Relaxed structures: Al6O

In Al6O, one O atom in 4 was replaced by N or F. All runs used one cell of 28 atoms, in which the atoms and the lattice relaxed.

N substituting for O in Al6O (R-3m), 1 in 4, spin-polarized, relaxed in r2SCAN (VASP):
{"group": "R3m", "cell": {"a": 7.408, "c": 38.112}, "sites": [["Al", "9b", 0.0534, 0.5267, 0.346], ["Al", "9b", 0.0598, 0.5299, 0.8468], ["Al", "9b", 0.0915, 0.5458, 0.7207], ["Al", "9b", 0.0936, 0.5468, 0.2198], ["Al", "9b", 0.1934, 0.3868, 0.9868], ["Al", "9b", 0.1936, 0.3872, 0.4872], ["Al", "9b", 0.2125, 0.425, 0.6121], ["Al", "9b", 0.2132, 0.4265, 0.1131], ["N", "3a", 0, 0, 0.1885], ["O", "3a", 0, 0, 0.3144], ["O", "3a", 0, 0, 0.6852], ["O", "3a", 0, 0, 0.8142]]}

N substituting for O in Al6O (R-3m), 1 in 4, spin-polarized, relaxed in PBEsol (Quantum ESPRESSO):
{"group": "R3m", "cell": {"a": 7.396, "c": 38.108}, "sites": [["Al", "9b", 0.0528, 0.5264, 0.3466], ["Al", "9b", 0.0536, 0.5268, 0.8462], ["Al", "9b", 0.0906, 0.5453, 0.7212], ["Al", "9b", 0.0922, 0.5461, 0.2202], ["Al", "9b", 0.1931, 0.3862, 0.9872], ["Al", "9b", 0.1964, 0.3928, 0.4865], ["Al", "9b", 0.212, 0.424, 0.6126], ["Al", "9b", 0.213, 0.4261, 0.1136], ["N", "3a", 0, 0, 0.8104], ["O", "3a", 0, 0, 0.1868], ["O", "3a", 0, 0, 0.3139], ["O", "3a", 0, 0, 0.6864]]}

F substituting for O in Al6O (R-3m), 1 in 4, relaxed in r2SCAN (VASP):
{"group": "R3m", "cell": {"a": 7.395, "c": 38.48}, "sites": [["Al", "9b", 0.0531, 0.5265, 0.3457], ["Al", "9b", 0.0538, 0.5269, 0.8465], ["Al", "9b", 0.0907, 0.5453, 0.221], ["Al", "9b", 0.0909, 0.5455, 0.7198], ["Al", "9b", 0.1827, 0.3654, 0.488], ["Al", "9b", 0.1932, 0.3864, 0.9874], ["Al", "9b", 0.2112, 0.4224, 0.1123], ["Al", "9b", 0.2122, 0.4243, 0.6132], ["F", "3a", 0, 0, 0.813], ["O", "3a", 0, 0, 0.1855], ["O", "3a", 0, 0, 0.3147], ["O", "3a", 0, 0, 0.6851]]}

F substituting for O in Al6O (R-3m), 1 in 4, relaxed in PBEsol (Quantum ESPRESSO):
{"group": "R3m", "cell": {"a": 7.384, "c": 38.465}, "sites": [["Al", "9b", 0.0526, 0.5263, 0.3459], ["Al", "9b", 0.0532, 0.5266, 0.8466], ["Al", "9b", 0.0896, 0.5448, 0.221], ["Al", "9b", 0.09, 0.545, 0.7199], ["Al", "9b", 0.1833, 0.3665, 0.488], ["Al", "9b", 0.193, 0.3859, 0.9874], ["Al", "9b", 0.2108, 0.4216, 0.1123], ["Al", "9b", 0.2117, 0.4234, 0.6133], ["F", "3a", 0, 0, 0.8106], ["O", "3a", 0, 0, 0.1864], ["O", "3a", 0, 0, 0.3139], ["O", "3a", 0, 0, 0.686]]}
